Relaxed structures: InSbS4

In InSbS4, a fraction x of the In atoms was replaced by Y. Every composition used one cell of 12 atoms with 2 of these sites, and the atoms and the lattice relaxed.

InSbS4 (P2/m), relaxed in r2SCAN+D3(BJ) (our DFT code):
{"group": "P2/m", "cell": {"a": 5.893, "b": 3.663, "c": 6.377, "beta": 90.23}, "sites": [["In", "1a", 0, 0, 0], ["S", "2m", 0.2512, 0, 0.6578], ["S", "2n", 0.2458, 0.5, 0.1818], ["Sb", "1f", 0, 0.5, 0.5]]}

InSbS4 (P2/m), relaxed in LDA (VASP):
{"group": "P2/m", "cell": {"a": 5.579, "b": 3.644, "c": 6.332, "beta": 90.98}, "sites": [["In", "1a", 0, 0, 0], ["S", "2m", 0.266, 0, 0.6627], ["S", "2n", 0.2618, 0.5, 0.1808], ["Sb", "1f", 0, 0.5, 0.5]]}

InSbS4 (P2/m), relaxed in HSE06+D3(BJ) (our DFT code):
{"group": "P2/m", "cell": {"a": 5.684, "b": 3.625, "c": 6.317, "beta": 90.17}, "sites": [["In", "1a", 0, 0, 0], ["S", "2m", 0.2572, 0, 0.6577], ["S", "2n", 0.2536, 0.5, 0.1824], ["Sb", "1f", 0, 0.5, 0.5]]}

YInSb2S8 (C2/m), relaxed in rVV10 (our DFT code):
{"group": "C2/m", "cell": {"a": 11.469, "b": 7.57, "c": 8.716, "beta": 130.36}, "sites": [["In", "2b", 0, 0.5, 0], ["S", "4i", 0.1971, 0.5, 0.6557], ["S", "4i", 0.2007, 0, 0.662], ["S", "8j", 0.0369, 0.256, 0.8118], ["Sb", "4f", 0.25, 0.25, 0.5], ["Y", "2a", 0, 0, 0]]}

YInSb2S8 (C2/m), relaxed in LDA (VASP):
{"group": "C2/m", "cell": {"a": 11.132, "b": 7.33, "c": 8.448, "beta": 130.01}, "sites": [["In", "2b", 0, 0.5, 0], ["S", "4i", 0.1951, 0.5, 0.6569], ["S", "4i", 0.1999, 0, 0.6644], ["S", "8j", 0.0387, 0.2569, 0.8099], ["Sb", "4f", 0.25, 0.25, 0.5], ["Y", "2a", 0, 0, 0]]}

YInSb2S8 (C2/m), relaxed in HSE06+D3(BJ) (our DFT code):
{"group": "C2/m", "cell": {"a": 11.374, "b": 7.31, "c": 8.592, "beta": 131.26}, "sites": [["In", "2b", 0, 0.5, 0], ["S", "4i", 0.0444, 0.5, 0.3432], ["S", "4i", 0.0468, 0, 0.351], ["S", "8j", 0.2241, 0.2575, 0.1901], ["Sb", "4f", 0.25, 0.25, 0.5], ["Y", "2a", 0, 0, 0]]}

YSbS4 (P2/m), relaxed in r2SCAN+D3(BJ) (our DFT code):
{"group": "P2/m", "cell": {"a": 5.838, "b": 3.765, "c": 6.652, "beta": 90.76}, "sites": [["S", "2m", 0.2504, 0, 0.6506], ["S", "2n", 0.2502, 0.5, 0.1976], ["Sb", "1f", 0, 0.5, 0.5], ["Y", "1a", 0, 0, 0]]}

YSbS4 (P2/m), relaxed in rVV10 (our DFT code):
{"group": "P2/m", "cell": {"a": 5.672, "b": 3.849, "c": 6.756, "beta": 92.87}, "sites": [["S", "2m", 0.2628, 0, 0.6617], ["S", "2n", 0.2619, 0.5, 0.1975], ["Sb", "1f", 0, 0.5, 0.5], ["Y", "1a", 0, 0, 0]]}

YSbS4 (P2/m), relaxed in HSE06+D3(BJ) (our DFT code):
{"group": "P2/m", "cell": {"a": 5.645, "b": 3.716, "c": 6.592, "beta": 90.55}, "sites": [["S", "2m", 0.2559, 0, 0.6496], ["S", "2n", 0.2588, 0.5, 0.1977], ["Sb", "1f", 0, 0.5, 0.5], ["Y", "1a", 0, 0, 0]]}
